Relaxed structures: Si3H

A second layer was laid on a sheet of Si3H, in different stackings. The atoms and the in-plane lattice relaxed, and the threefold axis kept the layers from sliding.

A sheet of Si3H, relaxed in rev-vdW-DF2 (VASP):
8
Lattice="1.9239 3.3324 0 -3.8479 0 0 0 0 23.0885" pbc="T T F"
H 0 2.222 6.492
Si 0 2.222 7.999
Si -1.924 1.111 8.77
Si -1.924 1.111 11.144
Si 0 2.222 11.945
Si 0 2.222 14.319
Si -1.924 1.111 15.09
H -1.924 1.111 16.597

A sheet of Si3H, two layers, parallel, H over Si, relaxed in rev-vdW-DF2 (VASP):
16
Lattice="1.925 3.3342 0 -3.8501 0 0 0 0 36.0577" pbc="T T F"
H -1.925 1.111 7.33
Si -1.925 1.111 8.836
Si 0 0 9.607
Si 0 0 11.981
Si -1.925 1.111 12.782
Si -1.925 1.111 15.156
Si 0 0 15.923
H 0 0 17.428
H -1.925 1.111 18.63
Si -1.925 1.111 20.134
Si 0 0 20.902
Si 0 0 23.276
Si -1.925 1.111 24.077
Si -1.925 1.111 26.451
Si 0 0 27.221
H 0 0 28.728

A sheet of Si3H, two layers, parallel, H over a hollow, relaxed in rev-vdW-DF2 (VASP):
16
Lattice="1.9253 3.3347 0 -3.8506 0 0 0 0 36.0577" pbc="T T F"
H -1.925 1.112 7.351
Si -1.925 1.112 8.858
Si 0 0 9.628
Si 0 0 12.003
Si -1.925 1.112 12.803
Si -1.925 1.112 15.178
Si 0 0 15.945
H 0 0 17.449
H 0 2.223 18.609
Si 0 2.223 20.112
Si -1.925 1.112 20.879
Si -1.925 1.112 23.254
Si 0 2.223 24.055
Si 0 2.223 26.429
Si -1.925 1.112 27.2
H -1.925 1.112 28.707

A sheet of Si3H, two layers, turned 180°, H over H, relaxed in rev-vdW-DF2 (VASP):
16
Lattice="1.9238 3.3321 0 -3.8476 0 0 0 0 36.7577" pbc="T T F"
H -1.924 1.111 6.516
Si -1.924 1.111 8.023
Si 0 0 8.795
Si 0 0 11.17
Si -1.924 1.111 11.973
Si -1.924 1.111 14.35
Si 0 0 15.123
H 0 0 16.632
H 0 0 20.126
Si 0 0 21.635
Si -1.924 1.111 22.408
Si -1.924 1.111 24.784
Si 0 0 25.587
Si 0 0 27.963
Si -1.924 1.111 28.735
H -1.924 1.111 30.242

A sheet of Si3H, two layers, turned 180°, H over a hollow, relaxed in rev-vdW-DF2 (VASP):
16
Lattice="1.9252 3.3346 0 -3.8505 0 0 0 0 36.0577" pbc="T T F"
H -1.925 1.112 7.348
Si -1.925 1.112 8.855
Si 0 0 9.625
Si 0 0 12
Si -1.925 1.112 12.8
Si -1.925 1.112 15.175
Si 0 0 15.941
H 0 0 17.445
H 0 2.223 18.612
Si 0 2.223 20.116
Si 0 0 20.883
Si 0 0 23.258
Si 0 2.223 24.058
Si 0 2.223 26.433
Si 0 0 27.203
H 0 0 28.71
